Relaxed structures: Ti3V2N4

Films of Ti3V2N4 with (001) faces were cut to different thicknesses. Each has the bulk's composition, and bare surfaces. Indices refer to the conventional cell of the ordered crystal (C2/m). The in-plane lattice was held at the bulk's, and all atoms relaxed.

Ti3V2N4 (C2/m), relaxed in r2SCAN+D3(BJ)-ATM:
{"group": "C2/m", "cell": {"a": 9.739, "b": 2.94, "c": 7.36, "beta": 122.36}, "sites": [["N", "4i", 0.1003, 0.5, 0.902], ["N", "4i", 0.2082, 0, 0.2995], ["Ti", "2a", 0, 0, 0], ["Ti", "4i", 0.1807, 0, 0.7812], ["V", "4i", 0.1204, 0.5, 0.3939]]}

The (001) surface of Ti3V2N4 (C2/m), 6.2 Å film, relaxed in r2SCAN:
9
Lattice="2.9476 0 0 -1.4738 4.881 0 0 0 17.8383" pbc="T T F"
V 1.474 3.565 6.707
N 0 4.795 6.9
Ti 0 1.144 7.628
N 1.474 2.568 8.281
Ti 0 3.936 8.919
N 0 0.424 9.558
Ti 1.474 1.847 10.21
N 0 3.077 10.938
V 1.474 4.307 11.132

The (001) surface of Ti3V2N4 (C2/m), 6.2 Å film, relaxed in PBEsol:
9
Lattice="2.9352 0 0 -1.4676 4.8589 0 0 0 17.8383" pbc="T T F"
V 1.468 3.564 6.713
N 0 4.775 6.909
Ti 0 1.144 7.656
N 1.468 2.556 8.279
Ti 0 3.918 8.919
N 0 0.422 9.559
Ti 1.468 1.834 10.182
N 0 3.062 10.929
V 1.468 4.273 11.126

The (001) surface of Ti3V2N4 (C2/m), 6.2 Å film, relaxed in r2SCAN+D3(BJ)-ATM:
9
Lattice="2.9399 0 0 -1.47 4.8708 0 0 0 17.8383" pbc="T T F"
V 1.47 3.554 6.706
N 0 4.785 6.902
Ti 0 1.144 7.631
N 1.47 2.562 8.282
Ti 0 3.928 8.919
N 0 0.423 9.556
Ti 1.47 1.842 10.208
N 0 3.071 10.936
V 1.47 4.302 11.132

The (001) surface of Ti3V2N4 (C2/m), 12.4 Å film, relaxed in r2SCAN+D3(BJ)-ATM:
18
Lattice="2.9399 0 0 -1.47 4.8708 0 0 0 24.0231" pbc="T T F"
V 1.47 3.624 6.694
N 0 4.839 6.895
Ti 0 1.219 7.624
N 1.47 2.621 8.286
Ti 0 3.992 8.938
N 0 0.476 9.558
Ti 1.47 1.804 10.196
N 0 3.136 10.808
V 1.47 4.373 11.334
V 0 2.54 12.689
N 1.47 3.777 13.215
Ti 1.47 0.238 13.827
N 0 1.567 14.465
Ti 1.47 2.922 15.086
N 0 4.292 15.737
Ti 0 0.824 16.4
N 1.47 2.074 17.128
V 0 3.29 17.329

The (001) surface of Ti3V2N4 (C2/m), 18.6 Å film, relaxed in r2SCAN:
27
Lattice="2.9476 0 0 -1.4738 4.881 0 0 0 30.2079" pbc="T T F"
V 1.474 3.616 6.651
N 0 4.829 6.849
Ti 0 1.201 7.576
N 1.474 2.608 8.245
Ti 0 3.986 8.899
N 0 0.461 9.52
Ti 1.474 1.784 10.156
N 0 3.124 10.762
V 1.474 4.355 11.321
V 0 2.611 12.658
N 1.474 3.841 13.228
Ti 1.474 0.351 13.756
N 0 1.628 14.491
Ti 1.474 2.991 15.104
N 0 4.354 15.716
Ti 0 0.751 16.452
N 1.474 2.142 16.98
V 0 3.372 17.55
V 1.474 1.628 18.887
N 0 2.859 19.446
Ti 1.474 4.199 20.052
N 1.474 0.641 20.688
Ti 0 1.997 21.309
N 1.474 3.374 21.963
Ti 0 4.782 22.632
N 0 1.154 23.359
V 1.474 2.367 23.557

The (001) surface of Ti3V2N4 (C2/m), 18.6 Å film, relaxed in PBEsol:
27
Lattice="2.9352 0 0 -1.4676 4.8589 0 0 0 30.2079" pbc="T T F"
V 1.468 3.614 6.705
N 0 4.816 6.906
Ti 0 1.202 7.655
N 1.468 2.603 8.288
Ti 0 3.972 8.944
N 0 0.464 9.569
Ti 1.468 1.795 10.175
N 0 3.114 10.805
V 1.468 4.338 11.333
V 0 2.602 12.693
N 1.468 3.821 13.229
Ti 1.468 0.322 13.796
N 0 1.617 14.488
Ti 1.468 2.978 15.104
N 0 4.339 15.72
Ti 0 0.775 16.412
N 1.468 2.135 16.979
V 0 3.354 17.515
V 1.468 1.618 18.874
N 0 2.842 19.403
Ti 1.468 4.161 20.033
N 1.468 0.633 20.639
Ti 0 1.984 21.264
N 1.468 3.353 21.92
Ti 0 4.754 22.552
N 0 1.14 23.302
V 1.468 2.342 23.503

The (001) surface of Ti3V2N4 (C2/m), 18.6 Å film, relaxed in r2SCAN+D3(BJ)-ATM:
27
Lattice="2.9399 0 0 -1.47 4.8708 0 0 0 30.2079" pbc="T T F"
V 1.47 3.61 6.669
N 0 4.824 6.868
Ti 0 1.204 7.597
N 1.47 2.606 8.266
Ti 0 3.981 8.915
N 0 0.464 9.536
Ti 1.47 1.782 10.175
N 0 3.122 10.775
V 1.47 4.353 11.332
V 0 2.602 12.665
N 1.47 3.832 13.233
Ti 1.47 0.351 13.757
N 0 1.624 14.494
Ti 1.47 2.985 15.104
N 0 4.347 15.714
Ti 0 0.749 16.451
N 1.47 2.139 16.975
V 0 3.369 17.543
V 1.47 1.617 18.876
N 0 2.848 19.433
Ti 1.47 4.189 20.033
N 1.47 0.636 20.672
Ti 0 1.989 21.292
N 1.47 3.364 21.942
Ti 0 4.766 22.611
N 0 1.147 23.34
V 1.47 2.36 23.539
